Relaxed structures: CoPd3

Films of CoPd3 with (110) faces were cut to different thicknesses. Each has the bulk's composition, and bare surfaces. Indices refer to the conventional cell of the ordered crystal (P4/mmm). On the cubic axes of the simpler crystal in which Co and Pd aren't told apart, (110) is of the type {100}. The in-plane lattice was held at the bulk's, and all atoms relaxed.

CoPd3 (P4/mmm), spin-polarized, relaxed in r2SCAN:
{"group": "P4/mmm", "cell": {"a": 2.71, "c": 7.663}, "sites": [["Co", "1a", 0, 0, 0], ["Pd", "1b", 0, 0, 0.5], ["Pd", "2h", 0.5, 0.5, 0.2316]]}

The (110) surface of CoPd3 (P4/mmm), 3.8 Å film, spin-polarized, relaxed in r2SCAN:
8
Lattice="7.6626 0 0 0 3.8329 0 0 0 14.9067" pbc="T T F"
Pd 1.748 0 6.49
Pd 5.915 0 6.49
Pd 3.831 1.916 6.534
Co 0 1.916 6.619
Co 0 0 8.287
Pd 3.831 0 8.373
Pd 1.748 1.916 8.416
Pd 5.915 1.916 8.416

The (110) surface of CoPd3 (P4/mmm), 3.8 Å film, spin-polarized, relaxed in PBEsol:
8
Lattice="7.5119 0 0 0 3.8134 0 0 0 14.9067" pbc="T T F"
Pd 1.769 0 6.488
Pd 5.743 0 6.488
Pd 3.756 1.907 6.512
Co 0 1.907 6.716
Co 0 0 8.19
Pd 3.756 0 8.394
Pd 1.769 1.907 8.419
Pd 5.743 1.907 8.419

The (110) surface of CoPd3 (P4/mmm), 5.7 Å film, spin-polarized, relaxed in r2SCAN:
12
Lattice="7.6626 0 0 0 3.8329 0 0 0 16.8135" pbc="T T F"
Pd 1.721 0 6.465
Pd 5.941 0 6.465
Pd 3.831 1.916 6.493
Co 0 1.916 6.643
Co 0 0 8.407
Pd 3.831 0 8.407
Pd 1.807 1.916 8.407
Pd 5.856 1.916 8.407
Co 0 1.916 10.17
Pd 1.721 0 10.349
Pd 5.941 0 10.349
Pd 3.831 1.916 10.32

The (110) surface of CoPd3 (P4/mmm), 5.7 Å film, spin-polarized, relaxed in PBEsol:
12
Lattice="7.5119 0 0 0 3.8134 0 0 0 16.8135" pbc="T T F"
Pd 1.691 0 6.491
Pd 5.821 0 6.491
Pd 3.756 1.907 6.473
Co 0 1.907 6.713
Co 0 0 8.407
Pd 3.756 0 8.407
Pd 1.811 1.907 8.407
Pd 5.701 1.907 8.407
Co 0 1.907 10.101
Pd 1.691 0 10.323
Pd 5.821 0 10.323
Pd 3.756 1.907 10.341

The (110) surface of CoPd3 (P4/mmm), 7.6 Å film, spin-polarized, relaxed in r2SCAN:
16
Lattice="7.6626 0 0 0 3.8329 0 0 0 18.7202" pbc="T T F"
Pd 1.715 0 6.471
Pd 5.948 0 6.471
Pd 3.831 1.916 6.461
Co 0 1.916 6.665
Co 0 0 8.424
Pd 3.831 0 8.366
Pd 1.816 1.916 8.402
Pd 5.846 1.916 8.402
Pd 1.816 0 10.318
Pd 5.846 0 10.318
Co 0 1.916 10.296
Pd 3.831 1.916 10.354
Co 0 0 12.055
Pd 1.715 1.916 12.249
Pd 5.948 1.916 12.249
Pd 3.831 0 12.26

The (110) surface of CoPd3 (P4/mmm), 7.6 Å film, spin-polarized, relaxed in PBEsol:
16
Lattice="7.5119 0 0 0 3.8134 0 0 0 18.7202" pbc="T T F"
Pd 1.692 0 6.491
Pd 5.82 0 6.491
Pd 3.756 1.907 6.476
Co 0 1.907 6.73
Co 0 0 8.39
Pd 3.756 0 8.371
Pd 1.783 1.907 8.415
Pd 5.729 1.907 8.415
Pd 1.783 0 10.305
Pd 5.729 0 10.305
Co 0 1.907 10.33
Pd 3.756 1.907 10.349
Co 0 0 11.99
Pd 3.756 0 12.244
Pd 1.692 1.907 12.229
Pd 5.82 1.907 12.229
